Crystal record: BaCd3Te4 (Cmmm)

BaCd3Te4 was modelled from BaPb3S4 (Cmmm) by replacing S by Te, then replacing Pb by Cd.

Structure relaxed by r2SCAN in our DFT code. Relaxed separately: PBEsol (our DFT code) and the machine-learned potential PET-MAD-S 1.6.

Computing times, on virtual CPUs of a shared Intel Xeon server
Method | k-points | One run
r2SCAN (our DFT code) | 5×5×9 | 2.7 min on 2 CPUs
r2SCAN (VASP) | 5×5×9 | not given
PBEsol (our DFT code) | 5×5×9 | 2.4 min on 1 CPU
MS0 (VASP) | 5×5×9 | not given
HSE06 (our DFT code) | 3×3×5 | 3 min on 2 CPUs
PET-MAD-S 1.6 | n/a | under 1 s on 1 CPU
One run is the wall time to compute the 8-atom cell from scratch, at fixed geometry with those k-points, plus any analysis of its bands, orbitals and charges, which differs between methods.

A machine-learned potential finds that this structure, once disturbed, distorts and gains at least 59 meV per atom. The density of states is a broadened average over interpolated bands, and can be 20% or more from the value at the Fermi level itself.

The crystal is orthorhombic, Cmmm (No. 65), with a = 9.036 Å, b = 12.571 Å, c = 4.509 Å. Its sites are Te 4h (0.276, 0, 1/2), 4i (0, 0.2666, 0); Ba 2a (0, 0, 0); Cd 2b (0, 1/2, 0), 4f (1/4, 1/4, 1/2).

Property | r2SCAN | PBEsol | PET-MAD-S 1.6
Formation energy (eV/atom) | −0.748 | −0.564 | −0.786
Volume per atom (Å³) | 32.01 | 30.61 | 31.91
Density of states at E_F (states/eV per atom) | 0.50 | 0.53 | n/a
Highest phonon at Γ (cm⁻¹) | n/a | 149 | 145

It has no band gap in r2SCAN, and the states at the Fermi level are mainly Te p.

At 0 K, PBEsol finds it unstable, with imaginary vibration at the zone centre (down to 62i cm⁻¹).